Relaxed structures: RhCo2Ni

In RhCo2Ni, every Rh atom was replaced by Ru or Ir. Each began in the structure of RhCo2Ni, and the atoms and the lattice relaxed within its symmetry.

IrCo2Ni (Pmm2), spin-polarized, relaxed in PBE (VASP):
{"group": "Pmm2", "cell": {"a": 2.611, "b": 4.138, "c": 4.436}, "sites": [["Co", "1b", 0, 0.5, 0.667], ["Co", "1c", 0.5, 0, 0.8269], ["Ir", "1d", 0.5, 0.5, 0.1696], ["Ni", "1a", 0, 0, 0.3365]]}
